Relaxed structures from a DFT study of Mg on Ga's site in Ga2O3 (R-3c)

They can include metastable forms and reference structures, such as a clean host or a free molecule. Learned potentials proposed many of the starting structures, and made any amorphous part.

A periodic cell (Ga31MgO48, net moment 1 μB), relaxed in HSE06:
80
Lattice="-4.9855 -8.6352 0 -9.971 0 0 -4.9855 -2.8784 -8.9624" pbc="T T T"
Ga -9.962 -8.651 -8.659
Ga -14.951 -8.634 -8.676
Ga -12.316 -4.302 -8.745
Ga -7.455 -4.299 -8.632
O -14.109 -4.355 -8.014
O -8.93 -10.027 -7.866
O -11.466 -5.754 -7.854
O -11.669 -2.743 -7.856
O -6.774 -2.715 -7.865
O -13.986 -10.042 -7.831
O -16.66 -8.736 -7.838
O -11.701 -8.738 -7.837
O -9.213 -7.06 -7.849
O -14.205 -6.995 -7.84
O -6.467 -5.753 -7.82
O -9.207 -4.444 -7.84
Ga -12.461 -7.178 -7.026
Ga -7.494 -7.208 -7.025
Ga -9.953 -2.86 -7.014
Mg -5.007 -2.813 -6.965
Ga -17.472 -10.083 -6.431
Ga -12.446 -10.071 -6.433
Ga -9.965 -5.745 -6.427
Ga -15.042 -5.825 -6.34
O -13.253 -5.844 -5.661
O -15.723 -10.215 -5.6
O -10.753 -10.172 -5.554
O -13.227 -8.491 -5.604
O -8.245 -8.505 -5.598
O -15.959 -7.249 -5.567
O -10.964 -7.176 -5.599
O -8.229 -5.895 -5.606
O -10.726 -4.192 -5.6
O -5.744 -4.228 -5.602
O -13.419 -2.875 -5.574
O -8.459 -2.876 -5.599
Ga -14.952 -8.674 -4.765
Ga -9.984 -8.631 -4.783
Ga -12.467 -4.306 -4.788
Ga -7.469 -4.323 -4.787
Ga -12.467 -7.202 -4.188
Ga -7.483 -7.218 -4.174
Ga -9.972 -2.898 -4.192
Ga -4.969 -2.872 -4.219
O -14.196 -7.324 -3.365
O -9.221 -7.325 -3.366
O -11.712 -5.628 -3.384
O -6.722 -5.648 -3.353
O -8.989 -4.333 -3.368
O -4.003 -4.315 -3.365
O -6.707 -3.027 -3.381
O -9.215 -1.319 -3.366
O -4.228 -1.31 -3.354
O -6.492 -8.651 -3.341
O -11.497 -8.631 -3.343
O -11.69 -3.007 -3.338
Ga -7.476 -1.47 -2.584
Ga -9.975 -5.764 -2.546
Ga -4.978 -5.755 -2.532
Ga -2.5 -1.445 -2.525
Ga -9.963 -8.632 -1.955
Ga -12.462 -4.321 -1.967
Ga -7.461 -4.345 -1.958
Ga -14.956 -8.631 -1.939
O -8.206 -2.769 -1.161
O -13.215 -8.777 -1.11
O -8.233 -8.772 -1.135
O -10.733 -7.071 -1.127
O -5.733 -7.067 -1.12
O -8.454 -5.762 -1.106
O -13.43 -5.748 -1.142
O -10.72 -4.464 -1.135
O -5.727 -4.454 -1.126
O -3.214 -2.755 -1.11
O -5.927 -1.464 -1.144
O -10.914 -1.442 -1.085
Ga -12.47 -7.173 -0.276
Ga -7.473 -7.215 -0.28
Ga -9.945 -2.919 -0.35
Ga -4.938 -2.906 -0.304

A periodic cell (Ga31MgO48, charge +1), relaxed in DD-RSH-CAM:
80
Lattice="-4.9855 -8.6352 0 -9.971 0 0 -4.9855 -2.8784 -8.9624" pbc="T T T"
Ga -14.933 -8.617 -8.667
Ga -9.963 -8.608 -8.675
Ga -12.318 -4.256 -8.67
Ga -7.479 -4.281 -8.68
O -8.906 -9.979 -7.902
O -16.653 -8.665 -7.879
O -9.18 -7.036 -7.861
O -9.199 -4.442 -7.855
O -11.589 -2.661 -7.933
O -6.841 -2.695 -7.886
O -13.992 -10.026 -7.836
O -11.692 -8.737 -7.825
O -14.205 -6.956 -7.832
O -11.456 -5.747 -7.835
O -6.396 -5.661 -7.823
O -13.722 -4.071 -7.21
Ga -12.46 -7.183 -7.01
Ga -7.456 -7.145 -7.015
Ga -9.93 -2.87 -7.019
Mg -5.127 -2.689 -7.032
Ga -17.383 -9.993 -6.613
Ga -12.488 -10.069 -6.425
Ga -9.969 -5.778 -6.443
Ga -14.981 -5.752 -6.295
O -13.313 -3.257 -6.064
O -15.749 -10.217 -5.624
O -8.224 -8.557 -5.623
O -13.247 -8.532 -5.592
O -15.955 -7.211 -5.577
O -10.949 -7.217 -5.602
O -13.229 -5.97 -5.553
O -8.236 -5.917 -5.612
O -10.709 -4.225 -5.603
O -8.481 -2.886 -5.589
O -10.756 -10.214 -5.531
O -5.796 -4.199 -5.512
Ga -14.979 -8.673 -4.763
Ga -9.961 -8.657 -4.794
Ga -12.406 -4.446 -4.75
Ga -7.537 -4.356 -4.751
Ga -12.486 -7.261 -4.184
Ga -7.484 -7.227 -4.18
Ga -9.991 -2.896 -4.208
Ga -5.16 -2.92 -4.121
O -6.515 -8.666 -3.354
O -9.223 -7.358 -3.38
O -11.726 -5.662 -3.37
O -4.03 -4.311 -3.422
O -11.747 -3.022 -3.417
O -4.242 -1.388 -3.431
O -11.502 -8.657 -3.33
O -14.222 -7.354 -3.342
O -6.756 -5.648 -3.339
O -9.023 -4.333 -3.343
O -6.824 -3.016 -3.281
O -9.252 -1.333 -3.348
Ga -2.539 -1.453 -2.563
Ga -9.985 -5.79 -2.549
Ga -5.01 -5.77 -2.54
Ga -7.534 -1.419 -2.505
Ga -9.991 -8.632 -1.959
Ga -12.497 -4.319 -1.989
Ga -14.982 -8.632 -1.94
Ga -7.496 -4.309 -1.907
O -8.254 -8.774 -1.172
O -10.733 -7.052 -1.16
O -13.462 -5.734 -1.181
O -10.764 -4.476 -1.162
O -13.233 -8.78 -1.085
O -5.751 -7.064 -1.114
O -8.475 -5.741 -1.095
O -5.741 -4.434 -1.125
O -3.225 -2.751 -1.138
O -5.951 -1.453 -1.127
O -10.919 -1.44 -1.069
O -8.272 -2.709 -1.01
Ga -12.478 -7.156 -0.369
Ga -10.043 -2.976 -0.381
Ga -7.489 -7.201 -0.288
Ga -4.951 -2.883 -0.294

A periodic cell (Ga31MgO48, net moment 1 μB), relaxed in DD-RSH-CAM:
80
Lattice="-4.9855 -8.6352 0 -9.971 0 0 -4.9855 -2.8784 -8.9624" pbc="T T T"
Ga -12.311 -4.292 -8.77
Ga -14.948 -8.648 -8.673
Ga -9.961 -8.644 -8.668
Ga -7.454 -4.301 -8.639
O -8.924 -10.017 -7.874
O -14.212 -7.027 -7.851
O -11.469 -5.75 -7.861
O -14.086 -4.367 -7.947
O -11.668 -2.743 -7.858
O -6.782 -2.712 -7.865
O -13.987 -10.052 -7.832
O -16.662 -8.737 -7.84
O -11.7 -8.742 -7.841
O -9.21 -7.057 -7.849
O -6.463 -5.755 -7.813
O -9.204 -4.446 -7.84
Ga -12.469 -7.178 -7.032
Ga -7.496 -7.212 -7.015
Ga -9.957 -2.866 -7.01
Mg -5.013 -2.787 -6.954
Ga -17.468 -10.082 -6.436
Ga -12.456 -10.073 -6.438
Ga -9.968 -5.747 -6.432
Ga -15.056 -5.818 -6.342
O -13.263 -5.835 -5.682
O -15.721 -10.212 -5.599
O -10.76 -10.17 -5.552
O -13.231 -8.49 -5.607
O -8.246 -8.506 -5.598
O -15.964 -7.247 -5.567
O -10.971 -7.175 -5.604
O -8.233 -5.893 -5.605
O -10.729 -4.19 -5.605
O -5.755 -4.224 -5.586
O -13.421 -2.866 -5.568
O -8.464 -2.875 -5.594
Ga -14.952 -8.669 -4.761
Ga -9.983 -8.63 -4.777
Ga -12.47 -4.304 -4.79
Ga -7.476 -4.324 -4.774
Ga -12.463 -7.205 -4.196
Ga -7.483 -7.216 -4.175
Ga -9.973 -2.893 -4.196
Ga -4.978 -2.875 -4.218
O -11.489 -8.631 -3.354
O -14.194 -7.323 -3.372
O -9.22 -7.323 -3.367
O -11.713 -5.628 -3.395
O -8.99 -4.329 -3.366
O -4.003 -4.315 -3.365
O -6.714 -3.023 -3.37
O -9.215 -1.316 -3.365
O -4.231 -1.31 -3.354
O -6.49 -8.652 -3.337
O -6.722 -5.647 -3.349
O -11.691 -3.003 -3.339
Ga -7.474 -1.457 -2.585
Ga -9.975 -5.763 -2.541
Ga -4.976 -5.759 -2.53
Ga -2.503 -1.443 -2.526
Ga -9.957 -8.63 -1.963
Ga -12.467 -4.321 -1.978
Ga -7.461 -4.337 -1.956
Ga -14.944 -8.639 -1.939
O -13.195 -8.775 -1.125
O -8.224 -8.776 -1.139
O -10.728 -7.074 -1.13
O -5.725 -7.072 -1.121
O -8.45 -5.765 -1.11
O -13.43 -5.746 -1.148
O -10.727 -4.474 -1.145
O -5.723 -4.454 -1.124
O -8.213 -2.766 -1.147
O -3.211 -2.754 -1.111
O -5.924 -1.463 -1.146
O -10.888 -1.446 -1.056
Ga -12.47 -7.173 -0.281
Ga -7.465 -7.215 -0.279
Ga -9.949 -2.953 -0.338
Ga -4.934 -2.905 -0.296

A periodic cell (Ga31MgO48, charge -1), relaxed in DD-RSH-CAM:
80
Lattice="-4.9855 -8.6352 0 -9.971 0 0 -4.9855 -2.8784 -8.9624" pbc="T T T"
Ga -14.953 -8.636 -8.667
Ga -9.955 -8.638 -8.659
Ga -12.47 -4.328 -8.659
Ga -7.478 -4.305 -8.659
O -8.929 -10.022 -7.877
O -14.18 -4.525 -7.877
O -6.796 -2.722 -7.876
O -13.994 -10.067 -7.839
O -11.696 -8.758 -7.843
O -16.671 -8.75 -7.84
O -14.196 -7.088 -7.839
O -9.207 -7.055 -7.84
O -11.476 -5.768 -7.841
O -6.503 -5.755 -7.844
O -9.221 -4.446 -7.841
O -11.705 -2.756 -7.842
Ga -12.467 -7.206 -7.015
Ga -7.466 -7.198 -7.015
Ga -9.973 -2.872 -7.015
Mg -4.983 -2.88 -7.037
Ga -17.478 -10.087 -6.436
Ga -12.436 -10.096 -6.436
Ga -9.969 -5.758 -6.43
Ga -14.948 -5.726 -6.436
O -15.719 -10.209 -5.602
O -10.737 -10.181 -5.569
O -13.214 -8.516 -5.601
O -8.233 -8.501 -5.597
O -15.931 -7.189 -5.601
O -10.951 -7.193 -5.597
O -13.21 -5.895 -5.598
O -8.235 -5.893 -5.599
O -10.723 -4.193 -5.597
O -5.757 -4.216 -5.568
O -13.413 -2.882 -5.568
O -8.464 -2.883 -5.597
Ga -14.955 -8.637 -4.789
Ga -9.977 -8.64 -4.775
Ga -12.461 -4.313 -4.774
Ga -7.471 -4.324 -4.774
Ga -12.462 -7.195 -4.187
Ga -7.475 -7.199 -4.188
Ga -9.966 -2.878 -4.188
Ga -4.983 -2.88 -4.241
O -6.494 -8.638 -3.366
O -14.197 -7.325 -3.365
O -9.216 -7.322 -3.365
O -11.701 -5.623 -3.364
O -8.988 -4.325 -3.366
O -4 -4.315 -3.361
O -6.716 -3.011 -3.36
O -9.213 -1.307 -3.364
O -4.232 -1.308 -3.361
O -11.487 -8.627 -3.345
O -6.725 -5.637 -3.344
O -11.692 -3.006 -3.345
Ga -9.968 -5.758 -2.53
Ga -4.976 -5.753 -2.534
Ga -7.474 -1.449 -2.534
Ga -2.498 -1.438 -2.533
Ga -9.979 -8.637 -1.95
Ga -12.457 -4.309 -1.95
Ga -14.955 -8.636 -1.946
Ga -7.47 -4.327 -1.95
O -13.218 -8.775 -1.125
O -8.246 -8.768 -1.142
O -10.734 -7.067 -1.122
O -5.735 -7.067 -1.125
O -8.455 -5.766 -1.121
O -13.435 -5.746 -1.141
O -5.735 -4.452 -1.119
O -10.718 -4.446 -1.122
O -8.227 -2.765 -1.142
O -3.25 -2.749 -1.117
O -10.954 -1.437 -1.125
O -5.966 -1.444 -1.118
Ga -12.475 -7.19 -0.285
Ga -7.477 -7.213 -0.285
Ga -9.956 -2.872 -0.284
Ga -4.985 -2.88 -0.296

A periodic cell (Ga31MgO48, net moment 1 μB), relaxed in DD-RSH-CAM:
80
Lattice="-4.9855 -8.6352 0 -9.971 0 0 -4.9855 -2.8784 -8.9624" pbc="T T T"
Ga -14.975 -8.637 -8.675
Ga -9.962 -8.641 -8.651
Ga -12.459 -4.347 -8.678
Ga -7.484 -4.312 -8.66
O -14.037 -10.091 -7.869
O -14.16 -4.571 -7.895
O -6.801 -2.714 -7.865
O -8.985 -10.031 -7.82
O -16.692 -8.758 -7.836
O -11.714 -8.762 -7.837
O -14.199 -7.11 -7.844
O -9.209 -7.06 -7.838
O -11.473 -5.775 -7.846
O -6.503 -5.753 -7.837
O -9.227 -4.445 -7.844
O -11.741 -2.765 -7.838
Mg -4.965 -2.985 -7.108
Ga -12.471 -7.195 -7.018
Ga -7.472 -7.195 -7.013
Ga -10.017 -2.893 -7.016
Ga -12.588 -10.078 -6.545
Ga -17.498 -10.083 -6.425
Ga -9.962 -5.757 -6.439
Ga -14.949 -5.749 -6.439
O -15.735 -10.21 -5.605
O -13.235 -8.52 -5.617
O -8.241 -8.495 -5.582
O -15.933 -7.192 -5.597
O -10.94 -7.177 -5.586
O -13.212 -5.894 -5.598
O -8.229 -5.882 -5.594
O -10.724 -4.195 -5.604
O -5.736 -4.195 -5.575
O -13.448 -2.883 -5.555
O -8.471 -2.872 -5.612
O -10.832 -10.057 -5.532
Ga -14.962 -8.644 -4.781
Ga -12.443 -4.324 -4.772
Ga -7.462 -4.304 -4.793
Ga -9.916 -8.509 -4.68
Ga -12.471 -7.192 -4.196
Ga -7.436 -7.175 -4.186
Ga -4.908 -2.951 -4.174
Ga -9.965 -2.877 -4.192
O -11.476 -8.63 -3.368
O -6.493 -8.635 -3.361
O -14.194 -7.333 -3.363
O -11.689 -5.634 -3.36
O -8.971 -4.317 -3.374
O -11.693 -3.011 -3.35
O -6.676 -2.968 -3.421
O -9.209 -1.312 -3.368
O -4.233 -1.312 -3.37
O -9.181 -7.305 -3.334
O -6.703 -5.616 -3.346
O -3.972 -4.355 -3.339
Ga -4.968 -5.778 -2.511
Ga -9.963 -5.744 -2.524
Ga -7.471 -1.449 -2.54
Ga -2.49 -1.443 -2.531
Ga -14.95 -8.651 -1.952
Ga -7.466 -4.341 -1.958
Ga -9.979 -8.646 -1.912
Ga -12.453 -4.325 -1.94
O -8.213 -2.774 -1.173
O -13.218 -8.776 -1.121
O -8.241 -8.779 -1.141
O -10.743 -7.076 -1.123
O -5.73 -7.079 -1.125
O -13.437 -5.761 -1.118
O -8.453 -5.772 -1.124
O -10.716 -4.45 -1.122
O -5.735 -4.455 -1.121
O -3.249 -2.758 -1.124
O -5.965 -1.453 -1.118
O -10.95 -1.444 -1.116
Ga -12.481 -7.199 -0.269
Ga -7.471 -7.219 -0.322
Ga -9.943 -2.885 -0.292
Ga -4.977 -2.892 -0.291
